Relaxed structures: CaPtSi

In CaPtSi, a fraction x of the Si atoms was replaced by Ge. Every composition used one cell of 12 atoms with 4 of these sites, and the atoms and the lattice relaxed.

CaPtSi (P213), relaxed in r2SCAN (our DFT code):
{"group": "P2_13", "cell": {"a": 6.344}, "sites": [["Ca", "4a", 0.1238, 0.1238, 0.1238], ["Pt", "4a", 0.1704, 0.3296, 0.6704], ["Si", "4a", 0.0829, 0.5829, 0.9171]]}

CaPtSi (P213), relaxed in PBEsol (our DFT code):
{"group": "P2_13", "cell": {"a": 6.311}, "sites": [["Ca", "4a", 0.125, 0.125, 0.125], ["Pt", "4a", 0.1718, 0.3282, 0.6718], ["Si", "4a", 0.0812, 0.5812, 0.9188]]}

CaPtSi (P213), relaxed in BEEF-vdW (VASP):
{"group": "P2_13", "cell": {"a": 6.402}, "sites": [["Ca", "4a", 0.1291, 0.1291, 0.1291], ["Pt", "4a", 0.1704, 0.3296, 0.6704], ["Si", "4a", 0.0784, 0.5784, 0.9216]]}

CaPtSi (P213), relaxed in r2SCAN+D3(BJ)+SOC (our DFT code):
{"group": "P2_13", "cell": {"a": 6.303}, "sites": [["Ca", "4a", 0.1242, 0.1242, 0.1242], ["Pt", "4a", 0.1717, 0.3283, 0.6717], ["Si", "4a", 0.0823, 0.5823, 0.9177]]}

CaPtSi (P213), relaxed in HSE06 (our DFT code):
{"group": "P2_13", "cell": {"a": 6.35}, "sites": [["Ca", "4a", 0.1241, 0.1241, 0.1241], ["Pt", "4a", 0.1693, 0.3307, 0.6693], ["Si", "4a", 0.084, 0.584, 0.916]]}

Ca4Pt4Si3Ge (R3), relaxed in PBEsol (our DFT code):
{"group": "R3", "cell": {"a": 8.978, "c": 10.95}, "sites": [["Ca", "3a", 0, 0, 0.1251], ["Ca", "9b", 0.0005, 0.7493, 0.6256], ["Ge", "3a", 0, 0, 0.424], ["Pt", "3a", 0, 0, 0.8256], ["Pt", "9b", 0.1089, 0.3775, 0.0566], ["Si", "9b", 0.0558, 0.4486, 0.5263]]}

Ca2Pt2SiGe (P21), relaxed in PBEsol (our DFT code):
{"group": "P2_1", "cell": {"a": 6.358, "b": 6.356, "c": 6.39, "beta": 90.19}, "sites": [["Ca", "2a", 0.1249, 0.3735, 0.8764], ["Ca", "2a", 0.3743, 0.1248, 0.3734], ["Ge", "2a", 0.1765, 0.5762, 0.4247], ["Pt", "2a", 0.0822, 0.8281, 0.6843], ["Pt", "2a", 0.4314, 0.6767, 0.1695], ["Si", "2a", 0.3323, 0.9207, 0.9243]]}

Ca2Pt2SiGe (P21), relaxed in BEEF-vdW (VASP):
{"group": "P2_1", "cell": {"a": 6.464, "b": 6.462, "c": 6.498, "beta": 90.03}, "sites": [["Ca", "2a", 0.1215, 0.3698, 0.8743], ["Ca", "2a", 0.3773, 0.1272, 0.3694], ["Ge", "2a", 0.1793, 0.5731, 0.4274], ["Pt", "2a", 0.0846, 0.8299, 0.6846], ["Pt", "2a", 0.4309, 0.6762, 0.1667], ["Si", "2a", 0.3297, 0.9238, 0.9272]]}

Ca2Pt2SiGe (P21), relaxed in r2SCAN+D3(BJ)+SOC (our DFT code):
{"group": "P2_1", "cell": {"a": 6.354, "b": 6.348, "c": 6.376, "beta": 90.25}, "sites": [["Ca", "2a", 0.1246, 0.3736, 0.8757], ["Ca", "2a", 0.3742, 0.1245, 0.3741], ["Ge", "2a", 0.1761, 0.5771, 0.4236], ["Pt", "2a", 0.082, 0.8283, 0.6837], ["Pt", "2a", 0.4314, 0.6769, 0.169], ["Si", "2a", 0.3334, 0.9197, 0.9226]]}

Ca2Pt2SiGe (P21), relaxed in HSE06 (our DFT code):
{"group": "P2_1", "cell": {"a": 6.408, "b": 6.399, "c": 6.429, "beta": 90.18}, "sites": [["Ca", "2a", 0.1264, 0.375, 0.8778], ["Ca", "2a", 0.3732, 0.1229, 0.3748], ["Ge", "2a", 0.1734, 0.5795, 0.4208], ["Pt", "2a", 0.085, 0.8306, 0.6817], ["Pt", "2a", 0.4291, 0.6743, 0.166], ["Si", "2a", 0.3351, 0.9177, 0.9207]]}

Ca4Pt4SiGe3 (R3), relaxed in PBEsol (our DFT code):
{"group": "R3", "cell": {"a": 9.042, "c": 11.088}, "sites": [["Ca", "3a", 0, 0, 0.3748], ["Ca", "9b", 0.0004, 0.7511, 0.8756], ["Ge", "9b", 0.1154, 0.3805, 0.3085], ["Pt", "3a", 0, 0, 0.6764], ["Pt", "9b", 0.0559, 0.4588, 0.7729], ["Si", "3a", 0, 0, 0.0779]]}

CaPtGe (P213), relaxed in BEEF-vdW (VASP):
{"group": "P2_13", "cell": {"a": 6.548}, "sites": [["Ca", "4a", 0.1254, 0.1254, 0.1254], ["Ge", "4a", 0.0701, 0.5701, 0.9299], ["Pt", "4a", 0.1786, 0.3214, 0.6786]]}

CaPtGe (P213), relaxed in r2SCAN+D3(BJ)+SOC (our DFT code):
{"group": "P2_13", "cell": {"a": 6.415}, "sites": [["Ca", "4a", 0.1257, 0.1257, 0.1257], ["Ge", "4a", 0.0734, 0.5734, 0.9266], ["Pt", "4a", 0.1791, 0.3209, 0.6791]]}

CaPtGe (P213), relaxed in HSE06 (our DFT code):
{"group": "P2_13", "cell": {"a": 6.475}, "sites": [["Ca", "4a", 0.1217, 0.1217, 0.1217], ["Ge", "4a", 0.0764, 0.5764, 0.9236], ["Pt", "4a", 0.1763, 0.3237, 0.6763]]}
